Relaxed structures: MgAl2O4

Biaxial strain was applied to MgAl2O4 in the (001) plane. Positive strain is tensile. The atoms and the rest of the lattice relaxed, so that the only stress is the imposed one.

MgAl2O4 (Fd-3m), relaxed in TPSS (VASP):
{"group": "Fd-3m", "origin": 2, "cell": {"a": 8.132}, "sites": [["Al", "16d", 0, 0, 0.5], ["Mg", "8a", 0.125, 0.125, 0.125], ["O", "32e", 0.0135, 0.0135, 0.7365]]}

MgAl2O4 (Fd-3m), -1.5% biaxial strain in the (001) plane, relaxed in PBEsol (VASP):
{"group": "I4_1/amd", "origin": 2, "cell": {"a": 5.645, "c": 8.243}, "sites": [["Al", "8d", 0, 0, 0.5], ["Mg", "4a", 0, 0.25, 0.875], ["O", "16h", 0, 0.024, 0.266]]}

MgAl2O4 (Fd-3m), -1.5% biaxial strain in the (001) plane, relaxed in TPSS (VASP):
{"group": "I4_1/amd", "origin": 2, "cell": {"a": 5.664, "c": 8.269}, "sites": [["Al", "8d", 0, 0, 0.5], ["Mg", "4a", 0, 0.25, 0.875], ["O", "16h", 0, 0.0241, 0.266]]}

MgAl2O4 (Fd-3m), -3% biaxial strain in the (001) plane, relaxed in PBEsol (VASP):
{"group": "I4_1/amd", "origin": 2, "cell": {"a": 5.56, "c": 8.377}, "sites": [["Al", "8d", 0, 0, 0.5], ["Mg", "4a", 0, 0.25, 0.875], ["O", "16h", 0, 0.0208, 0.2683]]}

MgAl2O4 (Fd-3m), -3% biaxial strain in the (001) plane, relaxed in TPSS (VASP):
{"group": "I4_1/amd", "origin": 2, "cell": {"a": 5.578, "c": 8.402}, "sites": [["Al", "8d", 0, 0, 0.5], ["Mg", "4a", 0, 0.25, 0.875], ["O", "16h", 0, 0.0211, 0.2682]]}

MgAl2O4 (Fd-3m), -4.5% biaxial strain in the (001) plane, relaxed in PBEsol (VASP):
{"group": "I4_1/amd", "origin": 2, "cell": {"a": 5.474, "c": 8.508}, "sites": [["Al", "8d", 0, 0, 0.5], ["Mg", "4a", 0, 0.25, 0.875], ["O", "16h", 0, 0.0175, 0.2706]]}

MgAl2O4 (Fd-3m), -4.5% biaxial strain in the (001) plane, relaxed in TPSS (VASP):
{"group": "I4_1/amd", "origin": 2, "cell": {"a": 5.491, "c": 8.533}, "sites": [["Al", "8d", 0, 0, 0.5], ["Mg", "4a", 0, 0.25, 0.875], ["O", "16h", 0, 0.0179, 0.2704]]}

MgAl2O4 (Fd-3m), -4.5% biaxial strain in the (001) plane, other dimensions held, relaxed in PBEsol (VASP):
{"group": "I4_1/amd", "origin": 2, "cell": {"a": 5.474, "c": 8.106}, "sites": [["Al", "8d", 0, 0, 0.5], ["Mg", "4a", 0, 0.25, 0.875], ["O", "16h", 0, 0.0202, 0.2672]]}

MgAl2O4 (Fd-3m), -4.5% biaxial strain in the (001) plane, other dimensions held, relaxed in TPSS (VASP):
{"group": "I4_1/amd", "origin": 2, "cell": {"a": 5.491, "c": 8.132}, "sites": [["Al", "8d", 0, 0, 0.5], ["Mg", "4a", 0, 0.25, 0.875], ["O", "16h", 0, 0.0204, 0.2671]]}
